Relaxed structures: In3Sn

In In3Sn, every In atom was replaced by Ga or Cd. Each began in the structure of In3Sn, and the atoms and the lattice relaxed within its symmetry.

In3Sn (Pm-3m), relaxed in PBEsol (our DFT code):
{"group": "Pm-3m", "cell": {"a": 4.69}, "sites": [["In", "3c", 0, 0.5, 0.5], ["Sn", "1a", 0, 0, 0]]}

In3Sn (Pm-3m), relaxed in LDA (VASP):
{"group": "Pm-3m", "cell": {"a": 4.641}, "sites": [["In", "3c", 0, 0.5, 0.5], ["Sn", "1a", 0, 0, 0]]}

In3Sn (started in Pm-3m), relaxed in MS-B86bl (VASP):
{"group": "P4/mmm", "cell": {"a": 4.724, "c": 4.728}, "sites": [["In", "1a", 0, 0, 0], ["In", "2e", 0, 0.5, 0.5], ["Sn", "1c", 0.5, 0.5, 0]]}

In3Sn (started in Pm-3m), relaxed in HSE06 (our DFT code):
{"group": "P4/mmm", "cell": {"a": 4.77, "c": 4.775}, "sites": [["In", "1a", 0, 0, 0], ["In", "2e", 0, 0.5, 0.5], ["Sn", "1c", 0.5, 0.5, 0]]}

In3Sn (started in Pm-3m), relaxed in HISS (our DFT code):
{"group": "P4/mmm", "cell": {"a": 4.752, "c": 4.756}, "sites": [["In", "1a", 0, 0, 0], ["In", "2e", 0, 0.5, 0.5], ["Sn", "1c", 0.5, 0.5, 0]]}

Ga3Sn (Pm-3m), relaxed in PBEsol (our DFT code):
{"group": "Pm-3m", "cell": {"a": 4.322}, "sites": [["Ga", "3c", 0, 0.5, 0.5], ["Sn", "1a", 0, 0, 0]]}

Ga3Sn (Pm-3m), relaxed in LDA (VASP):
{"group": "Pm-3m", "cell": {"a": 4.282}, "sites": [["Ga", "3c", 0, 0.5, 0.5], ["Sn", "1a", 0, 0, 0]]}

Ga3Sn (Pm-3m), relaxed in r2SCAN (our DFT code):
{"group": "Pm-3m", "cell": {"a": 4.344}, "sites": [["Ga", "3c", 0, 0.5, 0.5], ["Sn", "1a", 0, 0, 0]]}

Ga3Sn (Pm-3m), relaxed in MS-B86bl (VASP):
{"group": "Pm-3m", "cell": {"a": 4.359}, "sites": [["Ga", "3c", 0, 0.5, 0.5], ["Sn", "1a", 0, 0, 0]]}

Ga3Sn (Pm-3m), relaxed in HSE06 (our DFT code):
{"group": "Pm-3m", "cell": {"a": 4.401}, "sites": [["Ga", "3c", 0, 0.5, 0.5], ["Sn", "1a", 0, 0, 0]]}

Ga3Sn (Pm-3m), relaxed in HISS (our DFT code):
{"group": "Pm-3m", "cell": {"a": 4.383}, "sites": [["Ga", "3c", 0, 0.5, 0.5], ["Sn", "1a", 0, 0, 0]]}

Cd3Sn (Pm-3m), relaxed in LDA (VASP):
{"group": "Pm-3m", "cell": {"a": 4.444}, "sites": [["Cd", "3c", 0, 0.5, 0.5], ["Sn", "1a", 0, 0, 0]]}

Cd3Sn (Pm-3m), relaxed in r2SCAN (our DFT code):
{"group": "Pm-3m", "cell": {"a": 4.542}, "sites": [["Cd", "3c", 0, 0.5, 0.5], ["Sn", "1a", 0, 0, 0]]}

Cd3Sn (Pm-3m), relaxed in MS-B86bl (VASP):
{"group": "Pm-3m", "cell": {"a": 4.541}, "sites": [["Cd", "3c", 0, 0.5, 0.5], ["Sn", "1a", 0, 0, 0]]}

Cd3Sn (P4/mmm), held on the lattice of In3Sn, relaxed in PBEsol (our DFT code):
{"group": "P4/mmm", "cell": {"a": 4.698, "c": 4.672}, "sites": [["Cd", "1a", 0, 0, 0], ["Cd", "2e", 0, 0.5, 0.5], ["Sn", "1c", 0.5, 0.5, 0]]}

Cd3Sn (P4/mmm), held on the lattice of In3Sn, relaxed in LDA (VASP):
{"group": "P4/mmm", "cell": {"a": 4.641, "c": 4.639}, "sites": [["Cd", "1a", 0, 0, 0], ["Cd", "2e", 0, 0.5, 0.5], ["Sn", "1c", 0.5, 0.5, 0]]}

Cd3Sn (P4/mmm), held on the lattice of In3Sn, relaxed in r2SCAN (our DFT code):
{"group": "P4/mmm", "cell": {"a": 4.731, "c": 4.738}, "sites": [["Cd", "1a", 0, 0, 0], ["Cd", "2e", 0, 0.5, 0.5], ["Sn", "1c", 0.5, 0.5, 0]]}

Cd3Sn (P4/mmm), held on the lattice of In3Sn, relaxed in MS-B86bl (VASP):
{"group": "P4/mmm", "cell": {"a": 4.72, "c": 4.728}, "sites": [["Cd", "1a", 0, 0, 0], ["Cd", "2e", 0, 0.5, 0.5], ["Sn", "1c", 0.5, 0.5, 0]]}

Cd3Sn (started in P4/mmm), held on the lattice of In3Sn, relaxed in HSE06 (our DFT code):
{"group": "Pm-3m", "cell": {"a": 4.771}, "sites": [["Cd", "3c", 0, 0.5, 0.5], ["Sn", "1a", 0, 0, 0]]}

Cd3Sn (started in P4/mmm), held on the lattice of In3Sn, relaxed in HISS (our DFT code):
{"group": "Pm-3m", "cell": {"a": 4.753}, "sites": [["Cd", "3c", 0, 0.5, 0.5], ["Sn", "1a", 0, 0, 0]]}
